Pt4AuZn3 (I4/mmm)

Pt4AuZn3 was modelled from Pt4CuZn3 (I4/mmm) by replacing Cu by Au.

r2SCAN: meta-GGA DFT (VASP), gave the structure
PBEsol: plane-wave DFT (GPAW), relaxed for itself
SevenNet-l3i5: machine-learned potential, relaxed for itself

Computing times, on virtual CPUs of a shared Intel Xeon server
Method | k-points | One run
r2SCAN (VASP) | 9×9×9 | not given
r2SCAN (GPAW) | 9×9×9 | 20 min on 8 CPUs
PBEsol (GPAW) | 9×9×9 | 5.2 min on 8 CPUs
rMS-RPBEl (VASP) | 9×9×9 | not given
SevenNet-l3i5 | n/a | under 1 s on 1 CPU
One run is the wall time to compute the 8-atom cell from scratch, at fixed geometry with those k-points, plus any analysis of its bands, orbitals and charges, which differs between methods.

The density of states is a broadened average over interpolated bands, and can be 20% or more from the value at the Fermi level itself.

The crystal is tetragonal, I4/mmm (No. 139), with a = 4.030 Å, c = 14.597 Å. Its sites are Au 2a (0, 0, 0); Zn 2b (0, 0, 1/2), 4e (0, 0, 0.2498); Pt 8g (0, 1/2, 0.1328).

Property | Method and value
Formation energy (eV/atom) | r2SCAN gives −0.456, PBEsol gives −0.412, SevenNet-l3i5 gives −0.449
Volume per atom (Å³) | r2SCAN gives 14.82, PBEsol gives 14.57, SevenNet-l3i5 gives 15.19
Bulk modulus (GPa) | SevenNet-l3i5 gives 193
Density of states at E_F (states/eV per atom) | r2SCAN gives 0.28, PBEsol gives 0.31

It has no band gap in r2SCAN.

At 0 K, SevenNet-l3i5 finds no imaginary vibration in a supercell of 32 atoms.